Relaxed structures: MgPdInSn

In MgPdInSn, every Pd atom was replaced by Cu, Zn or Ag. Each began in the structure of MgPdInSn, and the atoms and the lattice relaxed within its symmetry.

MgPdInSn (P3m1), relaxed in PBEsol (our DFT code):
{"group": "P3m1", "cell": {"a": 4.38, "c": 5.423}, "sites": [["In", "1b", "1/3", "2/3", 0.6598], ["Mg", "1a", 0, 0, 0.9925], ["Pd", "1b", "1/3", "2/3", 0.1545], ["Sn", "1c", "2/3", "1/3", 0.3472]]}

MgPdInSn (P3m1), relaxed in optB86b-vdW (VASP):
{"group": "P3m1", "cell": {"a": 4.4, "c": 5.48}, "sites": [["In", "1b", "1/3", "2/3", 0.6602], ["Mg", "1a", 0, 0, 0.9924], ["Pd", "1b", "1/3", "2/3", 0.1531], ["Sn", "1c", "2/3", "1/3", 0.3483]]}

MgPdInSn (P3m1), relaxed in SOGGA (VASP):
{"group": "P3m1", "cell": {"a": 4.362, "c": 5.404}, "sites": [["In", "1b", "1/3", "2/3", 0.6605], ["Mg", "1a", 0, 0, 0.9898], ["Pd", "1b", "1/3", "2/3", 0.156], ["Sn", "1c", "2/3", "1/3", 0.3477]]}

MgPdInSn (P3m1), relaxed in r2SCAN+SOC (our DFT code):
{"group": "P3m1", "cell": {"a": 4.411, "c": 5.442}, "sites": [["In", "1b", "1/3", "2/3", 0.6569], ["Mg", "1a", 0, 0, 0.0001], ["Pd", "1b", "1/3", "2/3", 0.1511], ["Sn", "1c", "2/3", "1/3", 0.3458]]}

MgPdInSn (P3m1), relaxed in HSE06 (our DFT code):
{"group": "P3m1", "cell": {"a": 4.46, "c": 5.36}, "sites": [["In", "1b", "1/3", "2/3", 0.6563], ["Mg", "1a", 0, 0, 0.0037], ["Pd", "1b", "1/3", "2/3", 0.1518], ["Sn", "1c", "2/3", "1/3", 0.3422]]}

MgPdInSn (P3m1), relaxed in LDA (SIESTA):
{"group": "P3m1", "cell": {"a": 4.357, "c": 5.376}, "sites": [["In", "1b", "1/3", "2/3", 0.6593], ["Mg", "1a", 0, 0, 0.9932], ["Pd", "1b", "1/3", "2/3", 0.1523], ["Sn", "1c", "2/3", "1/3", 0.3492]]}

MgCuInSn (P3m1), relaxed in PBEsol (our DFT code):
{"group": "P3m1", "cell": {"a": 4.387, "c": 5.192}, "sites": [["Cu", "1b", "1/3", "2/3", 0.1595], ["In", "1b", "1/3", "2/3", 0.6621], ["Mg", "1a", 0, 0, 0.9932], ["Sn", "1c", "2/3", "1/3", 0.3393]]}

MgCuInSn (P3m1), relaxed in optB86b-vdW (VASP):
{"group": "P3m1", "cell": {"a": 4.418, "c": 5.256}, "sites": [["Cu", "1b", "1/3", "2/3", 0.1586], ["In", "1b", "1/3", "2/3", 0.6628], ["Mg", "1a", 0, 0, 0.9926], ["Sn", "1c", "2/3", "1/3", 0.3401]]}

MgCuInSn (P3m1), relaxed in SOGGA (VASP):
{"group": "P3m1", "cell": {"a": 4.369, "c": 5.172}, "sites": [["Cu", "1b", "1/3", "2/3", 0.1605], ["In", "1b", "1/3", "2/3", 0.6624], ["Mg", "1a", 0, 0, 0.9911], ["Sn", "1c", "2/3", "1/3", 0.34]]}

MgCuInSn (P3m1), relaxed in r2SCAN+SOC (our DFT code):
{"group": "P3m1", "cell": {"a": 4.41, "c": 5.211}, "sites": [["Cu", "1b", "1/3", "2/3", 0.157], ["In", "1b", "1/3", "2/3", 0.6596], ["Mg", "1a", 0, 0, 0.9989], ["Sn", "1c", "2/3", "1/3", 0.3385]]}

MgCuInSn (P3m1), relaxed in HSE06 (our DFT code):
{"group": "P3m1", "cell": {"a": 4.422, "c": 5.257}, "sites": [["Cu", "1b", "1/3", "2/3", 0.1557], ["In", "1b", "1/3", "2/3", 0.6578], ["Mg", "1a", 0, 0, 0.9977], ["Sn", "1c", "2/3", "1/3", 0.3428]]}

MgCuInSn (P3m1), relaxed in LDA (SIESTA):
{"group": "P3m1", "cell": {"a": 4.345, "c": 5.147}, "sites": [["Cu", "1b", "1/3", "2/3", 0.1575], ["In", "1b", "1/3", "2/3", 0.662], ["Mg", "1a", 0, 0, 0.9948], ["Sn", "1c", "2/3", "1/3", 0.3397]]}

MgZnInSn (P3m1), relaxed in PBEsol (our DFT code):
{"group": "P3m1", "cell": {"a": 4.4, "c": 5.656}, "sites": [["In", "1b", "1/3", "2/3", 0.6669], ["Mg", "1a", 0, 0, 0.9752], ["Sn", "1c", "2/3", "1/3", 0.3487], ["Zn", "1b", "1/3", "2/3", 0.1633]]}

MgZnInSn (P3m1), relaxed in optB86b-vdW (VASP):
{"group": "P3m1", "cell": {"a": 4.424, "c": 5.766}, "sites": [["In", "1b", "1/3", "2/3", 0.6675], ["Mg", "1a", 0, 0, 0.9767], ["Sn", "1c", "2/3", "1/3", 0.3477], ["Zn", "1b", "1/3", "2/3", 0.1622]]}

MgZnInSn (P3m1), relaxed in SOGGA (VASP):
{"group": "P3m1", "cell": {"a": 4.385, "c": 5.61}, "sites": [["In", "1b", "1/3", "2/3", 0.6669], ["Mg", "1a", 0, 0, 0.9736], ["Sn", "1c", "2/3", "1/3", 0.3499], ["Zn", "1b", "1/3", "2/3", 0.1636]]}

MgZnInSn (P3m1), relaxed in r2SCAN+SOC (our DFT code):
{"group": "P3m1", "cell": {"a": 4.425, "c": 5.671}, "sites": [["In", "1b", "1/3", "2/3", 0.6661], ["Mg", "1a", 0, 0, 0.9793], ["Sn", "1c", "2/3", "1/3", 0.3456], ["Zn", "1b", "1/3", "2/3", 0.163]]}

MgZnInSn (P3m1), relaxed in HSE06 (our DFT code):
{"group": "P3m1", "cell": {"a": 4.458, "c": 5.698}, "sites": [["In", "1b", "1/3", "2/3", 0.6659], ["Mg", "1a", 0, 0, 0.9767], ["Sn", "1c", "2/3", "1/3", 0.3475], ["Zn", "1b", "1/3", "2/3", 0.1639]]}

MgZnInSn (P3m1), relaxed in LDA (SIESTA):
{"group": "P3m1", "cell": {"a": 4.367, "c": 5.541}, "sites": [["In", "1b", "1/3", "2/3", 0.668], ["Mg", "1a", 0, 0, 0.9755], ["Sn", "1c", "2/3", "1/3", 0.3491], ["Zn", "1b", "1/3", "2/3", 0.1614]]}

MgAgInSn (P3m1), relaxed in PBEsol (our DFT code):
{"group": "P3m1", "cell": {"a": 4.514, "c": 5.443}, "sites": [["Ag", "1b", "1/3", "2/3", 0.1509], ["In", "1b", "1/3", "2/3", 0.6559], ["Mg", "1a", 0, 0, 0.977], ["Sn", "1c", "2/3", "1/3", 0.3702]]}

MgAgInSn (P3m1), relaxed in optB86b-vdW (VASP):
{"group": "P3m1", "cell": {"a": 4.541, "c": 5.511}, "sites": [["Ag", "1b", "1/3", "2/3", 0.1499], ["In", "1b", "1/3", "2/3", 0.6563], ["Mg", "1a", 0, 0, 0.9772], ["Sn", "1c", "2/3", "1/3", 0.3706]]}

MgAgInSn (P3m1), relaxed in SOGGA (VASP):
{"group": "P3m1", "cell": {"a": 4.492, "c": 5.419}, "sites": [["Ag", "1b", "1/3", "2/3", 0.1524], ["In", "1b", "1/3", "2/3", 0.6567], ["Mg", "1a", 0, 0, 0.9745], ["Sn", "1c", "2/3", "1/3", 0.3703]]}

MgAgInSn (P3m1), relaxed in r2SCAN+SOC (our DFT code):
{"group": "P3m1", "cell": {"a": 4.544, "c": 5.465}, "sites": [["Ag", "1b", "1/3", "2/3", 0.1474], ["In", "1b", "1/3", "2/3", 0.6525], ["Mg", "1a", 0, 0, 0.9832], ["Sn", "1c", "2/3", "1/3", 0.3709]]}

MgAgInSn (P3m1), relaxed in HSE06 (our DFT code):
{"group": "P3m1", "cell": {"a": 4.551, "c": 5.497}, "sites": [["Ag", "1b", "1/3", "2/3", 0.1474], ["In", "1b", "1/3", "2/3", 0.6516], ["Mg", "1a", 0, 0, 0.9812], ["Sn", "1c", "2/3", "1/3", 0.3738]]}

MgAgInSn (P3m1), relaxed in LDA (SIESTA):
{"group": "P3m1", "cell": {"a": 4.471, "c": 5.401}, "sites": [["Ag", "1b", "1/3", "2/3", 0.1491], ["In", "1b", "1/3", "2/3", 0.6553], ["Mg", "1a", 0, 0, 0.978], ["Sn", "1c", "2/3", "1/3", 0.3716]]}

MgAgInSn (P3m1), held on the lattice of MgPdInSn, relaxed in r2SCAN (our DFT code):
{"group": "P3m1", "cell": {"a": 4.41, "c": 5.45}, "sites": [["Ag", "1b", "1/3", "2/3", 0.1498], ["In", "1b", "1/3", "2/3", 0.6562], ["Mg", "1a", 0, 0, 0.9709], ["Sn", "1c", "2/3", "1/3", 0.3772]]}

MgAgInSn (P3m1), held on the lattice of MgPdInSn, relaxed in PBEsol (our DFT code):
{"group": "P3m1", "cell": {"a": 4.38, "c": 5.423}, "sites": [["Ag", "1b", "1/3", "2/3", 0.1522], ["In", "1b", "1/3", "2/3", 0.6584], ["Mg", "1a", 0, 0, 0.9673], ["Sn", "1c", "2/3", "1/3", 0.3762]]}

MgAgInSn (P3m1), held on the lattice of MgPdInSn, relaxed in optB86b-vdW (VASP):
{"group": "P3m1", "cell": {"a": 4.4, "c": 5.48}, "sites": [["Ag", "1b", "1/3", "2/3", 0.1514], ["In", "1b", "1/3", "2/3", 0.659], ["Mg", "1a", 0, 0, 0.9668], ["Sn", "1c", "2/3", "1/3", 0.3768]]}

MgAgInSn (P3m1), held on the lattice of MgPdInSn, relaxed in SOGGA (VASP):
{"group": "P3m1", "cell": {"a": 4.362, "c": 5.404}, "sites": [["Ag", "1b", "1/3", "2/3", 0.1533], ["In", "1b", "1/3", "2/3", 0.6588], ["Mg", "1a", 0, 0, 0.9659], ["Sn", "1c", "2/3", "1/3", 0.376]]}

MgAgInSn (P3m1), held on the lattice of MgPdInSn, relaxed in r2SCAN+SOC (our DFT code):
{"group": "P3m1", "cell": {"a": 4.411, "c": 5.442}, "sites": [["Ag", "1b", "1/3", "2/3", 0.1497], ["In", "1b", "1/3", "2/3", 0.656], ["Mg", "1a", 0, 0, 0.9711], ["Sn", "1c", "2/3", "1/3", 0.3773]]}

MgAgInSn (P3m1), held on the lattice of MgPdInSn, relaxed in HSE06 (our DFT code):
{"group": "P3m1", "cell": {"a": 4.459, "c": 5.36}, "sites": [["Ag", "1b", "1/3", "2/3", 0.1496], ["In", "1b", "1/3", "2/3", 0.6544], ["Mg", "1a", 0, 0, 0.9719], ["Sn", "1c", "2/3", "1/3", 0.3781]]}

MgAgInSn (P3m1), held on the lattice of MgPdInSn, relaxed in LDA (SIESTA):
{"group": "P3m1", "cell": {"a": 4.357, "c": 5.376}, "sites": [["Ag", "1b", "1/3", "2/3", 0.1502], ["In", "1b", "1/3", "2/3", 0.6575], ["Mg", "1a", 0, 0, 0.9697], ["Sn", "1c", "2/3", "1/3", 0.3765]]}
